Relaxed structures from a DFT study of interstitial Mo in Y2O3 (Ia-3)

They can include metastable forms and reference structures, such as a clean host or a free molecule. Learned potentials proposed many of the starting structures, and made any amorphous part.

A periodic cell (MoO48Y32, charge +6), relaxed in DD-RSH-CAM:
81
Lattice="0 0 -10.6087 0 10.6087 0 10.6087 0 0" pbc="T T T"
Y 7.906 7.558 -10.587
O 6.774 3.935 -9.551
O 3.177 1.399 -9.479
O 1.477 6.705 -9.521
O 9.092 9.148 -9.515
Mo 1.259 1.258 -9.356
O 10.001 1.286 -9.288
O 1.327 10 -9.328
O 1.137 3.175 -9.215
O 3.911 4.266 -9.178
O 6.359 6.797 -9.211
O 4.242 9.164 -9.204
O 6.706 1.094 -9.137
O 9.247 6.285 -9.118
Y 5.35 2.731 -8.239
Y 10.527 7.833 -8.24
Y 7.581 5.325 -7.936
Y 2.376 5.351 -7.884
Y 8.294 10.546 -7.904
Y 3.241 10.45 -7.76
Y 5.369 7.913 -7.579
O 1.401 1.137 -7.44
Y 10.45 2.854 -7.373
O 3.928 6.332 -6.795
O 6.721 9.564 -6.789
O 4.266 1.436 -6.703
O 6.332 3.819 -6.686
O 9.153 4.37 -6.69
O 1.064 6.774 -6.679
O 9.579 9.129 -6.655
O 9.164 1.411 -6.373
O 1.436 3.912 -6.349
O 6.789 6.695 -6.338
O 3.925 9.154 -6.244
Y 2.731 2.375 -5.264
Y 5.326 5.325 -5.288
Y 2.678 7.582 -5.29
Y 7.949 8.273 -5.283
Y 5.376 10.605 -5.262
Y 7.913 3.035 -5.245
Y 10.605 5.352 -5.238
Y 10.513 10.571 -5.204
O 6.797 1.403 -4.255
O 3.819 3.928 -4.282
O 1.497 9.247 -4.329
O 9.132 6.7 -4.226
O 1.094 1.477 -3.909
O 9.564 3.825 -3.894
O 4.276 6.789 -3.919
O 6.388 9.132 -3.914
O 3.934 1.064 -3.841
O 6.695 4.276 -3.825
O 1.404 6.359 -3.818
O 9.257 9.591 -3.759
Y 0.028 7.906 -3.057
Y 5.325 2.679 -3.033
Y 2.374 10.527 -2.78
Y 7.557 0.027 -2.708
Y 8.274 5.331 -2.664
Y 3.035 5.369 -2.7
Y 10.547 2.71 -2.32
Y 5.331 7.95 -2.341
O 9.148 1.099 -1.522
O 4.371 3.925 -1.462
O 1.411 4.24 -1.451
O 6.7 6.388 -1.482
O 1.099 9.092 -1.466
O 3.959 9.579 -1.485
O 6.285 1.497 -1.368
O 9.591 6.855 -1.357
O 3.825 6.721 -1.05
O 9.129 3.958 -1.035
O 6.854 9.257 -1.022
O 1.288 1.326 -0.614
Y 10.193 10.192 -0.422
Y 2.856 3.241 -0.165
Y 7.832 2.375 -0.088
Y 10.571 5.41 -0.102
Y 2.71 8.295 -0.067
Y 5.352 5.375 -0.009
Y 5.409 10.515 -0.044

A periodic cell (MoO48Y32, charge +5, net moment 1 μB), relaxed in DD-RSH-CAM:
81
Lattice="0 0 -10.6087 0 10.6087 0 10.6087 0 0" pbc="T T T"
Y 2.605 3.014 -10.605
O 1.477 6.652 -9.562
O 3.798 1.438 -9.537
O 6.779 3.882 -9.531
O 8.644 9.211 -9.518
Mo 6.623 9.323 -9.366
O 6.649 0.568 -9.294
O 4.606 9.271 -9.277
O 9.539 1.441 -9.202
O 1.063 3.786 -9.22
O 9.222 6.313 -9.198
O 6.522 7.444 -9.18
O 3.948 4.29 -9.129
O 1.396 9.496 -9.144
Y 5.228 2.74 -8.254
Y 0.041 7.865 -8.263
Y 3.009 0.018 -7.927
Y 7.682 5.242 -7.894
Y 2.288 5.269 -7.945
Y 8.539 0.093 -7.748
Y 0.061 2.663 -7.584
Y 5.153 7.812 -7.383
O 6.7 9.49 -7.227
O 1.42 1.018 -6.799
O 9.232 4.255 -6.802
O 4.277 1.462 -6.681
O 6.372 3.804 -6.692
O 3.863 6.243 -6.713
O 1.025 6.759 -6.7
O 9.604 9.132 -6.689
O 1.495 3.89 -6.353
O 6.749 6.661 -6.363
O 3.823 9.191 -6.343
O 9.233 1.424 -6.247
Y 5.256 0.011 -5.262
Y 2.654 2.3 -5.296
Y 7.983 2.993 -5.296
Y 5.304 5.242 -5.263
Y 0.029 5.254 -5.295
Y 2.612 7.547 -5.261
Y 8.013 8.229 -5.291
Y 0.074 10.588 -5.264
O 6.815 1.336 -4.307
O 9.123 6.657 -4.302
O 1.489 9.178 -4.255
O 3.832 3.884 -4.245
O 1.086 1.453 -3.92
O 9.579 3.789 -3.927
O 4.264 6.755 -3.901
O 6.39 9.103 -3.916
O 3.956 0.987 -3.796
O 6.708 4.225 -3.826
O 1.393 6.309 -3.835
O 9.232 9.525 -3.836
Y 5.326 2.659 -3.069
Y 0.021 7.909 -3.046
Y 7.661 0.028 -2.741
Y 8.348 5.22 -2.715
Y 2.974 5.251 -2.681
Y 2.256 10.559 -2.711
Y 0.028 2.627 -2.344
Y 5.264 7.877 -2.321
O 3.838 9.472 -1.56
O 9.25 1.012 -1.49
O 1.398 4.193 -1.494
O 9.691 6.651 -1.481
O 6.384 1.496 -1.444
O 4.283 3.743 -1.38
O 6.73 6.332 -1.446
O 0.991 9.078 -1.366
O 9.132 3.859 -1.058
O 1.526 1.32 -1.022
O 3.837 6.624 -1.041
O 6.632 9.245 -0.707
Y 4.903 0.313 -0.397
Y 8.192 7.39 -0.197
Y 8.019 2.291 -0.063
Y 5.266 5.165 -0.122
Y 2.573 8.221 -0.066
Y 0.062 0.038 -0.041
Y 0.055 5.21 -0.02

A periodic cell (MoO48Y32, charge +4, net moment 2 μB), relaxed in DD-RSH-CAM:
81
Lattice="0 0 -10.6087 0 10.6087 0 10.6087 0 0" pbc="T T T"
O 3.823 1.39 -9.578
O 6.772 3.951 -9.623
O 1.523 6.666 -9.548
O 4.18 9.125 -9.263
O 8.77 9.15 -9.333
O 9.546 1.485 -9.235
O 1.073 3.806 -9.221
O 3.942 4.286 -9.162
O 6.585 7.083 -9.164
O 1.339 9.599 -9.154
O 6.662 1.121 -9.128
O 9.187 6.56 -8.883
Y 5.256 2.665 -8.325
Y 0.283 7.927 -8.251
Y 2.98 0.049 -7.985
Y 7.694 5.028 -7.979
Mo 7.966 7.95 -7.963
Y 8.238 0.264 -7.948
Y 2.343 5.244 -7.942
Y 5.04 7.974 -7.676
Y 0.067 2.628 -7.601
O 6.745 9.341 -7.044
O 1.381 1.006 -6.765
O 9.27 4.171 -6.799
O 3.984 6.302 -6.773
O 9.348 8.819 -6.763
O 4.25 1.486 -6.706
O 6.386 3.808 -6.691
O 1.143 6.776 -6.664
O 7.164 6.751 -6.594
O 3.801 9.235 -6.379
O 9.16 1.341 -6.304
O 1.501 3.902 -6.349
Y 5.241 0.03 -5.286
Y 2.653 2.294 -5.304
Y 7.986 2.975 -5.264
Y 5.277 5.21 -5.268
Y 0.025 5.283 -5.296
Y 2.681 7.589 -5.253
Y 0.05 0.025 -5.233
Y 7.965 8.258 -5.038
O 6.77 1.368 -4.301
O 3.848 3.907 -4.276
O 9.132 6.657 -4.188
O 1.501 9.209 -4.249
O 6.307 9.149 -3.956
O 1.045 1.458 -3.921
O 9.58 3.812 -3.918
O 4.305 6.752 -3.939
O 3.926 1.028 -3.846
O 6.706 4.235 -3.823
O 1.405 6.338 -3.825
O 9.246 9.542 -3.81
Y 5.308 2.634 -3.007
Y 0.059 7.93 -2.988
Y 2.314 -0.001 -2.653
Y 7.602 0.051 -2.67
Y 3.009 5.293 -2.665
Y 8.33 5.241 -2.647
Y 0.015 2.658 -2.31
Y 5.265 7.971 -2.33
O 9.226 1.057 -1.495
O 1.397 4.264 -1.472
O 6.686 6.359 -1.508
O 3.918 9.563 -1.494
O 6.352 1.481 -1.4
O 4.278 3.834 -1.397
O 9.625 6.752 -1.363
O 1.018 9.149 -1.379
O 3.822 6.692 -1.069
O 6.8 9.244 -1.13
O 1.475 1.385 -1.042
O 9.162 3.924 -1.017
Y 7.968 7.643 -0.28
Y 7.946 2.317 -0.054
Y 5.274 5.267 -0.085
Y 2.642 8.312 -0.065
Y 5.298 0.009 -0.022
Y 0.046 0.082 -0.05
Y 2.669 2.998 -0.013
Y 0.082 5.262 -0.032

A periodic cell (MoO48Y32, charge +3, net moment 3 μB), relaxed in DD-RSH-CAM:
81
Lattice="0 0 -10.6087 0 10.6087 0 10.6087 0 0" pbc="T T T"
O 3.829 1.387 -9.579
O 6.772 3.926 -9.612
O 1.515 6.676 -9.556
O 8.952 9.168 -9.384
O 4.211 9.113 -9.252
O 9.559 1.5 -9.238
O 1.063 3.815 -9.223
O 3.938 4.283 -9.152
O 6.546 6.964 -9.181
O 1.381 9.598 -9.158
O 6.678 1.096 -9.126
O 9.183 6.53 -8.95
Y 5.266 2.655 -8.327
Y 0.232 7.96 -8.284
Y 2.998 0.036 -7.979
Y 8.287 0.217 -7.954
Y 7.645 5.075 -7.973
Mo 7.966 7.951 -7.963
Y 2.325 5.256 -7.948
Y 0.058 2.637 -7.6
Y 5.091 7.942 -7.643
O 6.749 9.371 -6.977
O 1.386 1.009 -6.774
O 9.255 4.196 -6.801
O 3.942 6.303 -6.768
O 4.26 1.477 -6.704
O 6.374 3.792 -6.689
O 1.112 6.788 -6.675
O 9.386 8.937 -6.746
O 6.98 6.734 -6.543
O 3.808 9.225 -6.371
O 9.161 1.366 -6.315
O 1.494 3.906 -6.348
Y 0.029 0.004 -5.264
Y 5.268 0.014 -5.301
Y 2.66 2.292 -5.308
Y 7.982 2.983 -5.269
Y 0.014 5.293 -5.306
Y 5.304 5.251 -5.291
Y 2.67 7.587 -5.262
Y 7.957 8.271 -5.087
O 6.777 1.37 -4.297
O 3.851 3.914 -4.277
O 1.493 9.21 -4.258
O 9.129 6.662 -4.208
O 1.044 1.457 -3.927
O 9.582 3.813 -3.918
O 4.299 6.762 -3.936
O 6.317 9.145 -3.939
O 3.929 1.028 -3.848
O 6.707 4.245 -3.828
O 1.402 6.335 -3.826
O 9.24 9.543 -3.805
Y 5.312 2.644 -3.014
Y 0.051 7.935 -2.995
Y 7.602 0.043 -2.668
Y 3.017 5.295 -2.661
Y 2.307 10.606 -2.657
Y 8.33 5.249 -2.65
Y 0.012 2.648 -2.304
Y 5.272 7.965 -2.322
O 9.225 1.047 -1.49
O 1.394 4.264 -1.47
O 6.692 6.358 -1.513
O 3.921 9.566 -1.492
O 6.35 1.479 -1.4
O 4.279 3.835 -1.391
O 9.614 6.756 -1.379
O 1.025 9.139 -1.382
O 3.83 6.69 -1.06
O 6.803 9.239 -1.11
O 1.473 1.378 -1.041
O 9.155 3.922 -1.021
Y 7.975 7.629 -0.231
Y 5.294 5.288 -0.054
Y 2.654 8.314 -0.056
Y 0.019 0.041 -0.027
Y 7.95 2.309 -0.048
Y 2.664 3.001 -0.01
Y 0.056 5.278 -0.017
Y 5.309 10.607 -0.012

A periodic cell (MoO48Y32, charge +2, net moment 2 μB), relaxed in DD-RSH-CAM:
81
Lattice="0 0 -10.6087 0 10.6087 0 10.6087 0 0" pbc="T T T"
O 3.83 1.391 -9.574
O 6.782 3.929 -9.597
O 1.523 6.673 -9.563
O 9.041 9.164 -9.44
O 9.563 1.489 -9.238
O 1.061 3.814 -9.224
O 6.513 6.921 -9.192
O 4.228 9.123 -9.242
O 1.394 9.588 -9.156
O 6.684 1.075 -9.128
O 3.941 4.275 -9.143
O 9.207 6.495 -9.042
Y 5.292 2.655 -8.322
Y 0.2 7.952 -8.308
Y 3.001 0.03 -7.974
Y 8.29 0.129 -7.961
Y 7.642 5.163 -7.965
Y 2.322 5.262 -7.952
Mo 7.966 7.95 -7.963
Y 0.031 2.637 -7.605
Y 5.123 7.949 -7.619
O 6.725 9.406 -6.885
O 1.383 1.018 -6.784
O 9.249 4.217 -6.798
O 3.93 6.313 -6.771
O 4.262 1.478 -6.703
O 6.368 3.804 -6.689
O 1.095 6.778 -6.685
O 9.419 8.979 -6.735
O 6.891 6.737 -6.487
O 1.493 3.901 -6.353
O 3.801 9.228 -6.363
O 9.15 1.363 -6.33
Y 5.289 0.006 -5.313
Y 2.659 2.289 -5.306
Y 7.974 2.983 -5.291
Y 0.012 5.29 -5.312
Y 5.319 5.277 -5.303
Y 2.659 7.589 -5.277
Y 0.015 10.601 -5.291
Y 7.943 8.281 -5.111
O 6.783 1.373 -4.285
O 3.848 3.918 -4.276
O 1.485 9.209 -4.261
O 9.128 6.664 -4.228
O 1.04 1.452 -3.931
O 9.577 3.808 -3.922
O 4.287 6.775 -3.933
O 6.324 9.151 -3.918
O 3.93 1.029 -3.845
O 6.705 4.246 -3.834
O 1.401 6.337 -3.828
O 9.235 9.546 -3.807
Y 5.308 2.649 -3.016
Y 0.041 7.937 -3.002
Y 7.605 0.036 -2.656
Y 3.02 5.294 -2.658
Y 8.327 5.256 -2.662
Y 2.304 10.607 -2.66
Y 0.015 2.644 -2.302
Y 5.282 7.963 -2.316
O 9.227 1.046 -1.485
O 1.393 4.263 -1.473
O 6.697 6.355 -1.511
O 3.923 9.564 -1.49
O 6.355 1.484 -1.396
O 4.284 3.839 -1.387
O 9.608 6.75 -1.4
O 1.036 9.126 -1.385
O 3.838 6.692 -1.056
O 6.804 9.236 -1.09
O 1.475 1.374 -1.041
O 9.149 3.919 -1.033
Y 7.989 7.62 -0.207
Y 0.004 0.015 -0.015
Y 5.312 0.003 -0.006
Y 7.957 2.31 -0.027
Y 2.664 3.004 -0.012
Y 0.035 5.287 -0.005
Y 5.309 5.3 -0.028
Y 2.664 8.312 -0.041

A periodic cell (MoO48Y32, charge +1, net moment 1 μB), relaxed in DD-RSH-CAM:
81
Lattice="0 0 -10.6087 0 10.6087 0 10.6087 0 0" pbc="T T T"
Y 0.019 5.301 -10.606
O 3.827 1.387 -9.574
O 6.774 3.907 -9.599
O 1.517 6.676 -9.566
O 9.087 9.192 -9.466
O 9.569 1.501 -9.238
O 1.06 3.819 -9.224
O 6.463 6.829 -9.205
O 4.24 9.122 -9.247
O 1.401 9.586 -9.155
O 6.683 1.068 -9.135
O 3.935 4.267 -9.139
O 9.207 6.447 -9.084
Y 5.291 2.647 -8.324
Y 0.139 7.957 -8.299
Y 3.005 0.014 -7.972
Y 8.302 0.123 -7.956
Y 7.63 5.169 -7.971
Y 2.319 5.278 -7.955
Mo 7.966 7.95 -7.963
Y 0.033 2.645 -7.603
Y 5.185 7.943 -7.628
O 1.389 1.025 -6.788
O 9.249 4.224 -6.791
O 3.922 6.315 -6.772
O 6.725 9.454 -6.843
O 4.264 1.473 -6.703
O 6.363 3.791 -6.688
O 1.083 6.779 -6.68
O 9.469 9.072 -6.722
O 6.845 6.709 -6.461
O 1.496 3.905 -6.353
O 3.807 9.225 -6.36
O 9.157 1.386 -6.328
Y 2.663 2.286 -5.307
Y 7.975 2.989 -5.29
Y 0.012 5.296 -5.309
Y 5.323 5.289 -5.314
Y 2.662 7.59 -5.288
Y 0.007 10.593 -5.302
Y 5.305 10.6 -5.321
Y 7.959 8.286 -5.183
O 6.79 1.373 -4.28
O 3.845 3.915 -4.275
O 1.488 9.211 -4.261
O 9.137 6.667 -4.237
O 1.045 1.462 -3.928
O 9.577 3.812 -3.918
O 4.283 6.775 -3.932
O 6.331 9.142 -3.92
O 3.931 1.03 -3.843
O 6.705 4.249 -3.833
O 1.402 6.339 -3.825
O 9.241 9.553 -3.804
Y 5.31 2.647 -3.019
Y 0.03 7.941 -3.002
Y 7.606 0.017 -2.66
Y 3.022 5.294 -2.658
Y 8.326 5.275 -2.658
Y 2.302 10.607 -2.66
Y 0.013 2.645 -2.299
Y 5.293 7.959 -2.316
O 9.227 1.044 -1.485
O 1.392 4.263 -1.475
O 6.691 6.348 -1.514
O 3.921 9.562 -1.493
O 6.355 1.48 -1.4
O 4.278 3.83 -1.39
O 9.601 6.759 -1.398
O 1.04 9.126 -1.386
O 3.835 6.69 -1.056
O 6.794 9.234 -1.081
O 1.478 1.377 -1.043
O 9.142 3.919 -1.037
Y 7.973 7.615 -0.135
Y 0 0.003 -0.004
Y 7.957 2.303 -0.027
Y 2.661 3.006 -0.011
Y 5.316 5.307 -0.016
Y 2.661 8.31 -0.03
Y 5.311 10.605 -0.009

A periodic cell (MoO48Y32), relaxed in DD-RSH-CAM:
81
Lattice="0 0 -10.6087 0 10.6087 0 10.6087 0 0" pbc="T T T"
Y 5.32 5.309 -10.603
Y 10.602 5.319 -10.6
Y 5.315 10.596 -10.596
Y 10.602 10.603 -10.592
O 3.82 1.391 -9.565
O 6.776 3.905 -9.585
O 1.503 6.675 -9.558
O 9.14 9.195 -9.489
O 9.559 1.502 -9.237
O 1.044 3.822 -9.221
O 6.423 6.771 -9.196
O 4.216 9.133 -9.244
O 6.668 1.086 -9.134
O 3.923 4.266 -9.131
O 9.195 6.423 -9.138
O 1.398 9.585 -9.136
Y 5.29 2.658 -8.314
Y 0.084 7.938 -8.275
Y 2.992 0.018 -7.964
Y 8.276 0.083 -7.973
Mo 7.954 7.957 -7.958
Y 7.637 5.219 -7.939
Y 2.31 5.284 -7.948
Y 0.014 2.643 -7.599
Y 5.22 7.972 -7.636
O 1.38 1.036 -6.781
O 9.244 4.215 -6.778
O 3.906 6.325 -6.776
O 6.717 9.489 -6.772
O 4.259 1.48 -6.691
O 6.354 3.799 -6.675
O 1.088 6.778 -6.668
O 9.488 9.138 -6.717
O 6.773 6.716 -6.424
O 3.801 9.236 -6.354
O 9.136 1.397 -6.326
O 1.484 3.91 -6.347
Y 2.654 2.293 -5.302
Y 7.965 2.993 -5.285
Y 5.312 5.309 -5.32
Y 10.596 5.315 -5.316
Y 2.659 7.598 -5.289
Y 5.309 10.592 -5.31
Y 10.592 10.6 -5.31
Y 7.972 8.275 -5.219
O 6.781 1.38 -4.266
O 3.829 3.92 -4.264
O 1.481 9.22 -4.259
O 9.134 6.667 -4.216
O 1.04 1.473 -3.92
O 9.566 3.819 -3.911
O 4.267 6.78 -3.923
O 6.327 9.136 -3.905
O 3.921 1.039 -3.828
O 6.691 4.259 -3.823
O 1.393 6.346 -3.82
O 9.237 9.557 -3.8
Y 5.303 2.653 -3.01
Y 0.019 7.947 -2.993
Y 2.294 0.001 -2.654
Y 7.599 0.013 -2.659
Y 3.01 5.301 -2.649
Y 8.313 5.289 -2.644
Y 0.001 2.649 -2.293
Y 5.285 7.963 -2.31
O 9.221 1.043 -1.48
O 1.383 4.263 -1.474
O 6.675 6.353 -1.502
O 3.911 9.565 -1.483
O 6.347 1.483 -1.392
O 4.263 3.828 -1.383
O 9.585 6.775 -1.398
O 1.037 9.13 -1.38
O 6.778 9.243 -1.087
O 1.475 1.383 -1.04
O 9.131 3.923 -1.037
O 3.823 6.691 -1.044
Y 7.94 7.636 -0.083
Y 7.948 2.31 -0.018
Y 2.649 3.009 -0.001
Y 2.644 8.313 -0.014

A periodic cell (MoO48Y32, charge +5, atomic moments summing to 0.9 μB), relaxed in r2SCAN:
81
Lattice="0 0 -10.6087 0 10.6087 0 10.6087 0 0" pbc="T T T"
Y 2.613 3.012 -10.601
O 1.486 6.647 -9.564
O 3.79 1.429 -9.53
O 6.803 3.893 -9.539
O 8.67 9.239 -9.528
Mo 6.615 9.33 -9.373
O 6.629 0.615 -9.276
O 4.574 9.249 -9.297
O 9.535 1.45 -9.195
O 1.06 3.773 -9.223
O 9.221 6.329 -9.209
O 6.519 7.412 -9.207
O 3.963 4.294 -9.113
O 1.387 9.499 -9.121
Y 5.253 2.713 -8.261
Y 0.024 7.877 -8.261
Y 2.999 0.009 -7.933
Y 2.287 5.264 -7.946
Y 7.682 5.262 -7.912
Y 8.514 0.116 -7.734
Y 0.059 2.662 -7.59
Y 5.128 7.801 -7.409
O 6.675 9.5 -7.201
O 1.411 1.012 -6.808
O 9.239 4.266 -6.818
O 4.292 1.46 -6.676
O 6.371 3.795 -6.692
O 3.857 6.229 -6.714
O 1.019 6.773 -6.694
O 9.592 9.135 -6.689
O 6.74 6.662 -6.376
O 1.505 3.891 -6.342
O 3.81 9.186 -6.345
O 9.232 1.431 -6.23
Y 2.662 2.295 -5.296
Y 7.981 2.999 -5.294
Y 5.303 5.239 -5.266
Y 0.024 5.259 -5.299
Y 2.612 7.551 -5.26
Y 7.997 8.226 -5.307
Y 0.072 10.589 -5.262
Y 5.269 10.599 -5.271
O 6.825 1.328 -4.312
O 9.107 6.65 -4.307
O 1.498 9.183 -4.263
O 3.822 3.884 -4.246
O 1.083 1.464 -3.921
O 9.59 3.779 -3.928
O 4.27 6.76 -3.908
O 6.385 9.082 -3.924
O 3.966 0.975 -3.775
O 6.702 4.233 -3.816
O 1.391 6.3 -3.823
O 9.233 9.528 -3.828
Y 5.33 2.656 -3.064
Y 0.021 7.911 -3.05
Y 7.657 0.013 -2.724
Y 8.341 5.218 -2.712
Y 2.98 5.252 -2.67
Y 2.255 10.556 -2.706
Y 0.026 2.616 -2.337
Y 5.275 7.881 -2.329
O 3.843 9.46 -1.575
O 9.254 0.996 -1.487
O 1.4 4.19 -1.505
O 6.739 6.34 -1.456
O 9.714 6.643 -1.489
O 6.388 1.507 -1.437
O 4.299 3.733 -1.365
O 0.982 9.063 -1.356
O 1.544 1.307 -1.006
O 9.124 3.866 -1.049
O 3.837 6.622 -1.024
O 6.658 9.27 -0.744
Y 4.886 0.325 -0.416
Y 8.211 7.422 -0.227
Y 8.01 2.295 -0.05
Y 5.288 5.183 -0.102
Y 0.049 0.022 -0.018
Y 0.057 5.206 -0.017
Y 2.587 8.225 -0.05

A periodic cell (MoO48Y32, charge +5, atomic moments summing to 0.9 μB), relaxed in r2SCAN:
81
Lattice="0 0 -10.6087 0 10.6087 0 10.6087 0 0" pbc="T T T"
Y 5.348 5.373 -10.588
Y 7.904 7.561 -10.554
Y 5.341 10.569 -10.598
O 3.394 1.366 -9.496
O 6.784 3.932 -9.524
O 1.486 6.691 -9.503
O 9.03 9.147 -9.457
Mo 1.233 1.304 -9.333
O 9.859 1.354 -9.27
O 1.084 3.354 -9.237
O 6.346 6.802 -9.182
O 4.26 9.11 -9.185
O 1.308 9.868 -9.245
O 6.684 1.081 -9.084
O 3.92 4.286 -9.133
O 9.255 6.288 -9.066
Y 5.303 2.693 -8.226
Y 10.56 7.896 -8.223
Y 2.347 5.331 -7.879
Y 7.562 5.331 -7.91
Y 8.277 10.579 -7.88
Y 3.193 10.43 -7.798
Y 5.35 7.916 -7.551
O 1.392 1.202 -7.4
Y 10.385 2.903 -7.424
O 3.916 6.321 -6.77
O 6.699 9.575 -6.76
O 4.231 1.436 -6.664
O 6.301 3.804 -6.649
O 9.121 4.409 -6.646
O 1.047 6.794 -6.647
O 9.585 9.145 -6.622
O 9.15 1.435 -6.34
O 1.405 3.918 -6.33
O 6.787 6.696 -6.298
O 3.895 9.159 -6.228
Y 2.695 2.376 -5.261
Y 5.313 5.331 -5.255
Y 2.663 7.592 -5.262
Y 7.941 8.286 -5.255
Y 7.899 3.038 -5.219
Y 10.592 5.361 -5.213
Y 5.339 10.607 -5.239
Y 10.511 10.596 -5.187
O 3.792 3.935 -4.265
O 1.495 9.267 -4.295
O 6.791 1.398 -4.234
O 9.11 6.707 -4.194
O 1.071 1.5 -3.89
O 9.558 3.823 -3.868
O 4.266 6.81 -3.889
O 6.365 9.128 -3.884
O 3.918 1.068 -3.793
O 6.681 4.285 -3.778
O 1.387 6.361 -3.774
O 9.243 9.605 -3.735
Y 5.317 2.676 -2.998
Y 0.009 7.92 -3.014
Y 7.546 0.027 -2.657
Y 3.021 5.363 -2.659
Y 2.35 10.556 -2.715
Y 8.27 5.334 -2.62
Y 10.554 2.708 -2.299
Y 5.314 7.967 -2.295
O 9.169 1.089 -1.507
O 6.689 6.388 -1.462
O 3.935 9.597 -1.459
O 4.382 3.926 -1.431
O 1.414 4.228 -1.449
O 1.079 9.095 -1.429
O 6.294 1.52 -1.327
O 9.6 6.851 -1.31
O 9.12 3.954 -1.001
O 3.808 6.714 -1.011
O 6.836 9.269 -0.976
O 1.332 1.322 -0.617
Y 10.19 10.194 -0.323
Y 2.874 3.206 -0.115
Y 7.882 2.359 -0.015
Y 10.589 5.359 -0.027
Y 2.678 8.3 -0.012
